Relaxed structures: TiCu

One point defect at a time was put into TiCu: Ti vacancy; Cu vacancy; Ti-on-Cu antisite. The perfect cell has 32 atoms. Its lattice was held, and the atoms relaxed.

A neutral Ti vacancy in TiCu (P4/mmm), 32-atom cell, relaxed in r2SCAN:
{"group": "I4/mmm", "cell": {"a": 7.724, "c": 15.038}, "sites": [["Cu", "16n", 0, 0.2463, 0.378], ["Cu", "16n", 0, 0.2513, 0.127], ["Ti", "2b", 0, 0, 0.5], ["Ti", "4c", 0, 0.5, 0], ["Ti", "4d", 0, 0.5, 0.25], ["Ti", "4e", 0, 0, 0.2476], ["Ti", "8f", 0.25, 0.25, 0.25], ["Ti", "8h", 0.2308, 0.2308, 0]]}

A neutral Ti vacancy in TiCu (P4/mmm), 32-atom cell, relaxed in PBEsol:
{"group": "I4/mmm", "cell": {"a": 7.602, "c": 15.147}, "sites": [["Cu", "16n", 0, 0.2476, 0.3782], ["Cu", "16n", 0, 0.2494, 0.1271], ["Ti", "2b", 0, 0, 0.5], ["Ti", "4c", 0, 0.5, 0], ["Ti", "4d", 0, 0.5, 0.25], ["Ti", "4e", 0, 0, 0.2494], ["Ti", "8f", 0.25, 0.25, 0.25], ["Ti", "8h", 0.2312, 0.2312, 0]]}

A neutral Cu vacancy in TiCu (P4/mmm), 32-atom cell, relaxed in r2SCAN:
{"group": "I4/mmm", "cell": {"a": 7.724, "c": 15.038}, "sites": [["Cu", "2a", 0, 0, 0], ["Cu", "4c", 0, 0.5, 0], ["Cu", "4d", 0, 0.5, 0.25], ["Cu", "4e", 0, 0, 0.254], ["Cu", "8f", 0.25, 0.25, 0.25], ["Cu", "8h", 0.2378, 0.2378, 0], ["Ti", "16n", 0, 0.2468, 0.3806], ["Ti", "16n", 0, 0.2525, 0.1276]]}

A neutral Cu vacancy in TiCu (P4/mmm), 32-atom cell, relaxed in PBEsol:
{"group": "I4/mmm", "cell": {"a": 7.602, "c": 15.147}, "sites": [["Cu", "2a", 0, 0, 0], ["Cu", "4c", 0, 0.5, 0], ["Cu", "4d", 0, 0.5, 0.25], ["Cu", "4e", 0, 0, 0.2527], ["Cu", "8f", 0.25, 0.25, 0.25], ["Cu", "8h", 0.2389, 0.2389, 0], ["Ti", "16n", 0, 0.2466, 0.3801], ["Ti", "16n", 0, 0.2531, 0.1272]]}

A neutral Ti-on-Cu antisite in TiCu (P4/mmm), 32-atom cell, relaxed in r2SCAN:
{"group": "I4/mmm", "cell": {"a": 7.724, "c": 15.038}, "sites": [["Cu", "2a", 0, 0, 0], ["Cu", "4c", 0, 0.5, 0], ["Cu", "4d", 0, 0.5, 0.25], ["Cu", "4e", 0, 0, 0.2524], ["Cu", "8f", 0.25, 0.25, 0.25], ["Cu", "8h", 0.2448, 0.2448, 0], ["Ti", "2b", 0, 0, 0.5], ["Ti", "16n", 0, 0.2472, 0.1258], ["Ti", "16n", 0, 0.2554, 0.3726]]}

A neutral Ti-on-Cu antisite in TiCu (P4/mmm), 32-atom cell, relaxed in PBEsol:
{"group": "I4/mmm", "cell": {"a": 7.602, "c": 15.147}, "sites": [["Cu", "2a", 0, 0, 0], ["Cu", "4c", 0, 0.5, 0], ["Cu", "4d", 0, 0.5, 0.25], ["Cu", "4e", 0, 0, 0.2514], ["Cu", "8f", 0.25, 0.25, 0.25], ["Cu", "8h", 0.2444, 0.2444, 0], ["Ti", "2b", 0, 0, 0.5], ["Ti", "16n", 0, 0.2476, 0.1254], ["Ti", "16n", 0, 0.2551, 0.3728]]}
